Relaxed structures: AgH3NBr

In AgH3NBr, one N atom in 12 was replaced by C or P. All runs used one cell of 72 atoms, in which the atoms and the lattice relaxed.

AgH3NBr (P21/m), relaxed in r2SCAN:
{"group": "P2_1/m", "cell": {"a": 4.24, "b": 5.893, "c": 6.822, "beta": 96.74}, "sites": [["Ag", "2e", 0.1527, 0.75, 0.0257], ["Br", "2e", 0.4737, 0.25, 0.2402], ["H", "2e", 0.1256, 0.75, 0.4249], ["H", "4f", 0.1851, 0.1109, 0.681], ["N", "2e", 0.0461, 0.25, 0.6926]]}

AgH3NBr (P21/m), relaxed in r2SCAN+D3(BJ):
{"group": "P2_1/m", "cell": {"a": 4.19, "b": 5.765, "c": 6.721, "beta": 96.45}, "sites": [["Ag", "2e", 0.1578, 0.75, 0.0264], ["Br", "2e", 0.464, 0.25, 0.2447], ["H", "2e", 0.131, 0.75, 0.4302], ["H", "4f", 0.1846, 0.1079, 0.6748], ["N", "2e", 0.0442, 0.25, 0.6877]]}

C substituting for N in AgH3NBr (P21/m), 1 in 12, spin-polarized, relaxed in r2SCAN:
72
Lattice="-5.1259 5.8603 6.7787 -5.1259 -5.8603 6.7787 7.6176 -5.8603 6.8189" pbc="T T T"
H -1.068 0.645 2.219
H -1.041 -1.469 3.891
H 0.171 -0.647 4.64
H 0.167 -2.285 4.654
N -0.433 -1.464 4.707
Br 1.588 -4.395 5.201
Br -2.669 1.465 5.195
Br -2.601 -4.395 5.335
Ag 2.788 -1.475 6.562
Ag -1.573 -1.417 6.584
Ag 4.027 -4.395 6.949
Ag -4.534 -4.395 7.004
Ag -0.278 -4.395 7.042
Ag -4.482 1.465 7.031
Br 0.915 -1.607 8.301
Br -3.402 -1.32 8.354
Br -3.402 4.251 8.354
H -1.912 -5.312 8.918
N -5.597 -4.395 8.915
N 3.018 -4.395 8.899
H -1.912 -3.479 8.918
N -5.616 1.465 8.937
N -1.281 1.465 8.902
H 2.423 -5.215 8.991
C -1.336 -4.395 8.959
H -6.194 -3.575 8.998
H 2.423 -3.575 8.991
H -6.214 0.645 9
H -1.884 0.648 8.977
H -6.214 2.285 9
H -1.884 2.282 8.977
H -0.479 -4.395 9.624
H -4.951 -4.395 9.702
H 3.674 -4.395 9.678
H -4.993 1.465 9.741
H -0.652 1.465 9.703
H -1.922 -7.292 10.626
H -1.922 -1.498 10.626
H 2.282 -7.323 10.703
H -6.167 -1.461 10.67
H 2.282 -1.468 10.703
H -0.654 -8.07 11.331
H -0.717 -6.43 11.337
H -0.717 -2.361 11.337
H -0.654 -0.72 11.331
H 3.506 -8.142 11.436
N -1.281 -7.273 11.417
H 3.506 -6.505 11.436
H -4.955 -2.283 11.419
H 3.506 -2.286 11.436
N -1.281 -1.517 11.417
H -4.959 -0.645 11.433
N 2.906 -7.324 11.507
N -5.559 -1.466 11.486
N 2.906 -1.466 11.507
Br 0.73 -10.256 11.946
Br -3.548 -4.395 11.982
Br 0.758 -4.395 12.114
Ag -2.338 -1.455 13.341
Ag 1.824 -7.292 13.428
Ag -6.699 -1.514 13.362
Ag 1.824 -1.498 13.428
Ag -5.377 -4.395 13.751
Ag -1.151 -4.395 13.793
Br -4.211 -1.323 15.08
Br -0.003 -7.326 15.223
Br -0.003 -1.464 15.223
H -2.882 -5.216 15.742
N -2.284 -4.395 15.678
H -2.882 -3.575 15.742
H -1.668 -4.395 16.487
H -1.62 -6.509 18.215

C substituting for N in AgH3NBr (P21/m), 1 in 12, spin-polarized, relaxed in PBEsol:
72
Lattice="-5.1455 5.871 6.6591 -5.1455 -5.871 6.6591 7.5218 -5.871 6.6041" pbc="T T T"
H -1.123 0.635 2.135
H -1.029 -1.471 3.812
H 0.198 -2.296 4.593
N -0.42 -1.471 4.645
H 0.181 -0.632 4.603
Br 1.418 -4.403 5.041
Br -2.795 1.468 5.067
Br -2.766 -4.403 5.187
Ag -1.516 -1.459 6.491
Ag 3.88 -4.403 6.737
Ag -4.671 -4.403 6.821
Ag -0.469 -4.403 6.78
Ag -4.567 1.468 6.86
Br 0.965 -1.553 8.155
Br -3.337 -1.317 8.196
Br -3.337 4.253 8.196
N 2.86 -4.403 8.621
H -1.987 -5.322 8.718
H 2.253 -5.236 8.684
N -5.665 -4.403 8.718
C -1.389 -4.403 8.683
H 2.253 -3.571 8.684
H -1.987 -3.484 8.718
H -2.004 0.637 8.719
N -5.672 1.468 8.715
N -1.392 1.468 8.665
H -2.004 2.298 8.719
H -6.269 -3.57 8.794
H -6.279 0.635 8.758
H -6.279 2.301 8.758
H -0.5 -4.403 9.332
H 3.493 -4.403 9.435
H -5.009 -4.403 9.515
H -5.059 1.468 9.544
H -0.773 1.468 9.49
H -1.966 -7.302 10.394
H 2.239 -7.33 10.416
H -1.966 -1.505 10.394
H 2.239 -1.477 10.416
H -6.174 -1.465 10.471
H -0.702 -8.099 11.143
H -0.756 -6.433 11.148
H -0.756 -2.373 11.148
H -0.702 -0.707 11.143
H 3.466 -8.151 11.198
N -1.333 -7.286 11.209
N 2.85 -7.327 11.247
H 3.453 -6.49 11.198
H 3.453 -2.317 11.198
N -1.333 -1.52 11.209
N 2.85 -1.48 11.247
H -4.965 -2.304 11.262
N -5.566 -1.465 11.304
H -4.948 -0.639 11.252
Br 0.517 -10.274 11.642
Br -3.718 -4.403 11.711
Br 0.549 -4.403 11.818
Ag -2.365 -7.332 13.089
Ag 1.791 -7.307 13.121
Ag -6.661 -1.477 13.15
Ag -2.365 -1.474 13.089
Ag 1.791 -1.499 13.121
Ag -5.509 -4.403 13.451
Ag -1.32 -4.403 13.469
Br -4.181 -1.382 14.814
Br 0.006 -7.348 14.884
Br 0.006 -1.459 14.884
N -2.421 -4.403 15.314
H -3.028 -5.237 15.358
H -3.028 -3.57 15.358
H -1.812 -4.403 16.143
H -1.679 -6.527 17.857

C substituting for N in AgH3NBr (P21/m), 1 in 12, spin-polarized, relaxed in r2SCAN+D3(BJ):
72
Lattice="-5.0438 5.7371 6.6383 -5.0438 -5.7371 6.6383 7.5647 -5.7371 6.7301" pbc="T T T"
H -1.058 0.616 2.226
H -1.013 -1.439 3.775
H 0.205 -2.254 4.526
H 0.205 -0.618 4.515
N -0.398 -1.435 4.586
Br 1.631 -4.303 5.092
Br -2.575 1.434 5.075
Br -2.525 -4.303 5.183
Ag 2.784 -1.439 6.446
Ag -1.543 -1.397 6.458
Ag -4.443 -4.303 6.867
Ag -0.227 -4.303 6.943
Ag 4.017 -4.303 6.861
Ag -4.403 1.434 6.902
Br 0.902 -1.568 8.182
Br -3.376 -1.298 8.226
Br -3.376 4.167 8.226
H -1.892 -5.217 8.792
N -5.504 -4.303 8.775
C -1.315 -4.303 8.835
N 3.008 -4.303 8.808
H -1.892 -3.389 8.792
N -5.545 1.434 8.802
N -1.233 1.434 8.775
H 2.412 -5.121 8.906
H -6.101 -3.484 8.864
H 2.412 -3.484 8.906
H -6.144 0.615 8.871
H -1.837 0.618 8.851
H -6.144 2.253 8.871
H -1.837 2.25 8.851
H -0.466 -4.303 9.511
H -4.85 -4.303 9.555
H 3.67 -4.303 9.581
H -4.916 1.434 9.601
H -0.604 1.434 9.575
H -1.856 -7.144 10.379
H -1.856 -1.462 10.379
H -6.057 -1.429 10.414
H 2.302 -7.169 10.477
H 2.302 -1.437 10.477
H -0.58 -7.918 11.073
H -0.643 -6.28 11.071
H -0.643 -2.326 11.071
H -0.58 -0.688 11.073
H 3.53 -7.991 11.198
N -1.207 -7.122 11.161
H 3.531 -6.356 11.207
H -4.839 -2.251 11.153
H 3.531 -2.249 11.207
N -1.207 -1.484 11.161
N -5.441 -1.434 11.224
H -4.839 -0.615 11.164
N 2.93 -7.175 11.277
N 2.93 -1.431 11.277
Br 0.803 -10.04 11.718
Br -3.407 -4.303 11.721
Br 0.85 -4.303 11.86
Ag -6.586 -1.471 13.096
Ag -2.26 -1.429 13.084
Ag 1.84 -7.15 13.191
Ag 1.84 -1.455 13.191
Ag -5.233 -4.303 13.494
Ag -1.058 -4.303 13.542
Br -4.142 -1.3 14.821
Br 0.015 -7.174 14.987
Br 0.015 -1.432 14.987
N -2.187 -4.303 15.428
H -2.785 -5.122 15.499
H -2.785 -3.484 15.499
H -1.563 -4.303 16.231
H -1.514 -6.351 17.837

P substituting for N in AgH3NBr (P21/m), 1 in 12, relaxed in r2SCAN:
72
Lattice="-5.0508 5.9303 6.8605 -5.0508 -5.9303 6.8605 7.6148 -5.9303 6.9837" pbc="T T T"
H -0.935 0.662 2.135
H -1.002 -1.464 3.975
H 0.244 -2.266 4.689
H 0.204 -0.626 4.716
N -0.375 -1.462 4.777
Br -2.604 1.483 5.195
Ag -0.427 -4.448 6.724
Ag -1.472 -1.426 6.671
Ag 2.788 -1.48 6.802
Ag -4.385 -4.448 6.97
Ag 3.984 -4.448 7.101
Ag -4.33 1.483 7.098
Br -3.305 -1.339 8.429
Br -3.305 4.304 8.429
Br 0.946 -1.466 8.562
N -5.388 -4.448 8.909
P -1.062 -4.448 8.993
N 2.907 -4.448 9.007
H -5.986 -3.627 8.996
H -6.105 0.662 9.023
N -5.505 1.483 8.972
N -1.231 1.483 9.022
H -6.105 2.303 9.023
H 2.314 -5.271 9.085
H 2.314 -3.624 9.085
H -1.829 0.664 9.117
H -1.829 2.301 9.117
H -1.846 -5.519 9.46
H -1.846 -3.377 9.46
H -4.745 -4.448 9.697
H 3.553 -4.448 9.794
H -4.906 1.483 9.794
H -0.578 1.483 9.802
H -0.059 -4.448 9.982
H -6.053 -1.501 10.836
H -1.851 -7.43 10.943
H 2.324 -7.373 10.914
H -1.851 -1.465 10.943
H 2.324 -1.523 10.914
H -4.807 -0.699 11.55
H 3.564 -8.186 11.614
H 3.548 -6.548 11.639
H -4.847 -2.339 11.577
H 3.548 -2.347 11.639
N -5.425 -1.503 11.637
H -0.597 -8.211 11.663
N -1.214 -7.404 11.736
N 2.958 -7.375 11.71
H -0.641 -6.568 11.651
H -0.641 -2.328 11.651
N -1.214 -1.491 11.736
N 2.958 -1.52 11.71
H -0.597 -0.685 11.663
Br -7.743 1.483 11.921
Br -3.435 1.483 12.005
Br 0.752 -10.378 12.183
Br -3.457 -4.448 12.161
Br 0.824 -4.448 12.431
Ag -6.523 -1.539 13.531
Ag 1.915 -7.384 13.647
Ag 1.915 -1.512 13.647
Ag -2.263 -1.485 13.663
Ag -5.287 -4.448 13.934
Ag -1.09 -4.448 14.083
Br -4.105 -1.499 15.423
Br 0.134 -7.468 15.48
Br 0.134 -1.427 15.48
N -2.227 -4.448 15.941
H -2.825 -5.27 15.998
H -2.825 -3.626 15.998
H -1.617 -4.448 16.755
H -1.487 -6.639 18.474

P substituting for N in AgH3NBr (P21/m), 1 in 12, relaxed in PBEsol:
72
Lattice="-5.0972 5.928 6.7417 -5.0972 -5.928 6.7417 7.5284 -5.928 6.7476" pbc="T T T"
H -1.02 0.649 2.019
H -0.986 -1.472 3.865
H 0.246 -2.294 4.638
N -0.376 -1.472 4.698
H 0.218 -0.628 4.658
Br 5.628 -4.446 5.124
Br -2.76 1.482 5.088
Ag -0.558 -4.446 6.522
Ag -1.467 -1.436 6.541
Ag 2.771 -1.486 6.635
Ag -4.488 -4.446 6.831
Ag 3.867 -4.446 6.889
Ag -4.442 1.482 6.958
Br -3.257 -1.31 8.276
Br -3.257 4.274 8.276
Br 0.965 -1.506 8.365
N -5.509 -4.446 8.706
N 2.785 -4.446 8.735
H 2.18 -5.281 8.779
P -1.198 -4.446 8.763
H -6.117 -3.613 8.761
H 2.18 -3.611 8.779
H -6.195 0.649 8.818
H -1.931 0.652 8.833
N -5.588 1.482 8.788
N -1.32 1.482 8.77
H -6.195 2.315 8.818
H -1.931 2.312 8.833
H -2.011 -5.53 9.198
H -2.011 -3.362 9.198
H -4.892 -4.446 9.533
H 3.399 -4.446 9.563
H -4.993 1.482 9.632
H -0.694 1.482 9.59
H -0.227 -4.446 9.811
H 2.266 -7.368 10.61
H -6.083 -1.492 10.607
H 2.266 -1.524 10.61
H -1.889 -7.414 10.679
H -1.889 -1.478 10.679
H 3.506 -8.191 11.358
N 2.89 -7.367 11.431
H 3.489 -6.527 11.378
H 3.489 -2.365 11.378
H -4.879 -2.336 11.4
N -5.473 -1.492 11.44
N 2.89 -1.525 11.431
H -4.852 -0.67 11.38
H -0.647 -8.209 11.459
N -1.275 -7.391 11.506
H -0.693 -6.541 11.455
H -0.693 -2.351 11.455
N -1.275 -1.501 11.506
H -0.647 -0.683 11.459
Br -7.942 1.482 11.69
Br -3.63 1.482 11.729
Br -3.666 -4.446 11.847
Br 0.603 -4.446 12.139
Ag 1.868 -7.368 13.323
Ag -6.565 -1.528 13.283
Ag 1.868 -1.524 13.323
Ag -2.326 -1.478 13.377
Ag -5.433 -4.446 13.612
Ag -1.288 -4.446 13.744
Br 0.119 -7.451 15.117
Br -4.132 -1.458 15.106
Br 0.119 -1.441 15.117
N -2.444 -4.446 15.536
H -3.049 -5.282 15.564
H -3.049 -3.61 15.564
H -1.856 -4.446 16.383
H -1.591 -6.629 18.099

P substituting for N in AgH3NBr (P21/m), 1 in 12, relaxed in r2SCAN+D3(BJ):
72
Lattice="-4.9558 5.8102 6.7316 -4.9558 -5.8102 6.7316 7.5425 -5.8102 6.9046" pbc="T T T"
H -0.913 0.633 2.157
H -0.991 -1.439 3.868
H 0.269 -2.237 4.563
H 0.223 -0.599 4.594
N -0.352 -1.436 4.662
Br -2.499 1.453 5.057
Ag -0.38 -4.358 6.606
Ag -1.439 -1.404 6.56
Ag 2.764 -1.453 6.7
Ag -4.278 -4.358 6.854
Ag 3.965 -4.358 7.028
Ag -4.22 1.453 6.967
Br -3.266 -1.317 8.328
Br -3.266 4.222 8.328
Br 5.109 -7.208 8.542
Br 0.924 -1.431 8.463
N -5.272 -4.358 8.795
N -5.403 1.453 8.835
P -1.013 -4.358 8.866
N 2.896 -4.358 8.935
H -5.869 -3.538 8.889
H -6.003 0.633 8.891
N -1.177 1.453 8.914
H -6.003 2.272 8.891
H 2.303 -5.18 9.02
H 2.303 -3.535 9.02
H -1.775 0.635 9.016
H -1.775 2.27 9.016
H -1.792 -5.427 9.335
H -1.792 -3.288 9.335
H -4.618 -4.358 9.575
H 3.55 -4.358 9.714
H -4.796 1.453 9.652
H -0.516 1.453 9.687
H -0.002 -4.358 9.844
H -5.946 -1.466 10.6
H -1.795 -7.288 10.719
H 2.325 -7.226 10.712
H 2.325 -1.489 10.712
H -1.795 -1.427 10.719
H -4.733 -2.306 11.326
H -4.687 -0.668 11.294
H -0.531 -8.064 11.428
H 3.577 -8.038 11.392
H -0.577 -6.423 11.41
H 3.557 -6.401 11.423
H -0.577 -2.293 11.41
H 3.557 -2.314 11.423
N -5.308 -1.469 11.393
H -0.531 -0.652 11.428
N -1.149 -7.259 11.505
N 2.969 -7.229 11.499
N -1.149 -1.457 11.505
N 2.969 -1.486 11.499
Br -7.558 1.453 11.661
Br -3.285 1.453 11.779
Br -3.324 -4.358 11.922
Br 0.833 -10.168 11.981
Br 0.915 -4.358 12.207
Ag -6.395 -1.501 13.291
Ag 1.935 -7.246 13.438
Ag -2.192 -1.452 13.431
Ag 1.935 -1.469 13.438
Ag -5.149 -4.358 13.697
Ag -1.008 -4.358 13.848
Br -4.032 -1.475 15.195
Br 0.153 -7.317 15.274
N -2.13 -4.358 15.711
H -2.728 -5.179 15.778
H -2.728 -3.537 15.778
H -1.508 -4.358 16.516
H -1.379 -6.488 18.123

P substituting for N in AgH3NBr (P21/m), 1 in 12, relaxed in HSE06:
72
Lattice="-5.3247 6.3503 6.9741 -5.3247 -6.3503 6.9741 7.7508 -6.3503 6.8955" pbc="T T T"
H -1.051 0.766 2.049
H -1.032 -1.557 4.053
H 0.164 -2.371 4.827
H 0.143 -0.727 4.839
N -0.444 -1.557 4.885
Br 5.739 -4.763 5.245
Br -2.961 1.588 5.271
Ag -0.591 -4.763 6.709
Ag -1.593 -1.506 6.735
Ag 2.805 -1.595 6.813
Ag -4.71 -4.763 7.07
Ag 4.009 -4.763 7.058
Ag -4.63 1.588 7.173
Br -3.366 -1.389 8.509
Br -3.366 4.564 8.509
Br 1.024 -1.612 8.588
H 2.263 -5.586 8.948
N 2.86 -4.763 8.902
H 2.263 -3.94 8.948
N -5.778 -4.763 8.964
P -1.284 -4.763 8.983
H -6.376 -3.941 9.023
H -2.019 0.768 9.046
N -5.803 1.588 9.026
N -1.419 1.588 8.98
H -2.019 2.407 9.046
H -6.402 0.767 9.06
H -6.402 2.408 9.06
H -2.08 -5.837 9.419
H -2.08 -3.689 9.419
H 3.45 -4.763 9.731
H -5.179 -4.763 9.786
H -0.813 1.588 9.797
H -5.228 1.588 9.865
H -0.315 -4.763 10.003
H 2.291 -7.879 10.988
H -6.356 -1.618 11.027
H 2.291 -1.647 10.988
H -2.024 -7.95 11.076
H -2.024 -1.576 11.076
H 3.502 -8.692 11.73
H 3.487 -7.051 11.745
H 3.487 -2.475 11.745
H -0.808 -8.734 11.845
N 2.898 -7.878 11.804
H -0.851 -7.091 11.841
H -5.182 -2.449 11.813
H -0.851 -2.435 11.841
N 2.898 -1.647 11.804
H -5.161 -0.805 11.801
H -0.808 -0.791 11.845
N -1.426 -7.928 11.898
N -5.769 -1.619 11.859
N -1.426 -1.598 11.898
Br -3.923 1.588 12.092
Br -3.945 -4.763 12.244
Br -8.352 1.588 12.17
Br 0.471 -4.763 12.524
Ag 1.826 -7.874 13.714
Ag -6.918 -1.669 13.71
Ag 1.826 -1.651 13.714
Ag -2.519 -1.58 13.787
Ag -5.697 -4.763 14.048
Ag -1.385 -4.763 14.194
Br 0.081 -7.987 15.532
Br 0.081 -1.538 15.532
Br -4.301 -1.564 15.562
H -3.2 -5.586 16.019
N -2.603 -4.763 15.989
H -3.2 -3.939 16.019
H -2.037 -4.763 16.833
H -1.823 -7.184 18.704
